Relaxed structures: HfTi2Se6

A uniaxial stress strained a sheet of HfTi2Se6 in its plane, at right angles to a shortest lattice vector. Positive strain is tensile. The atoms and the rest of the lattice relaxed, so that the only stress is the imposed one.

A sheet of HfTi2Se6, -1.2% uniaxial strain in its plane, at right angles to a shortest lattice vector, relaxed in PBEsol (GPAW):
9
Lattice="5.2648 -3.0856 0 0 6.1712 0 0 0 16.0919" pbc="T T F"
Se 3.567 -2.014 6.479
Se 1.755 0.971 6.477
Se 5.208 1.072 6.479
Ti 0.004 0 8.046
Ti 3.506 0 8.046
Hf 1.755 3.086 8.046
Se 5.208 -1.072 9.613
Se 1.755 -0.971 9.615
Se 3.567 2.014 9.613

A sheet of HfTi2Se6, +1.2% uniaxial strain in its plane, at right angles to a shortest lattice vector, relaxed in PBEsol (GPAW):
9
Lattice="5.3927 -3.0664 0 0 6.1328 0 0 0 16.0919" pbc="T T F"
Se 3.653 -2.02 6.491
Se 1.798 0.947 6.492
Se 5.335 1.046 6.491
Ti 3.598 0 8.046
Hf 1.798 3.066 8.046
Ti 5.389 3.066 8.046
Se 5.335 -1.046 9.601
Se 1.798 -0.947 9.6
Se 3.653 2.02 9.601

A sheet of HfTi2Se6, +2.4% uniaxial strain in its plane, at right angles to a shortest lattice vector, relaxed in PBEsol (GPAW):
9
Lattice="5.4566 -3.0579 0 0 6.1158 0 0 0 16.0919" pbc="T T F"
Se 3.696 -2.022 6.498
Se 1.819 0.937 6.499
Se 5.398 1.036 6.498
Ti 3.643 0 8.046
Hf 1.819 3.058 8.046
Ti 5.451 3.058 8.046
Se 5.398 -1.036 9.594
Se 1.819 -0.937 9.593
Se 3.696 2.022 9.594

A sheet of HfTi2Se6, +2.4% uniaxial strain in its plane, at right angles to a shortest lattice vector, other dimensions held, relaxed in PBEsol (GPAW):
9
Lattice="5.4566 -3.0765 0 0 6.1531 0 0 0 16.0919" pbc="T T F"
Se 3.696 -2.031 6.502
Se 1.819 0.946 6.503
Se 5.399 1.045 6.502
Ti 3.642 0 8.046
Hf 1.819 3.077 8.046
Ti 5.452 3.077 8.046
Se 5.399 -1.045 9.59
Se 1.819 -0.946 9.589
Se 3.696 2.031 9.59
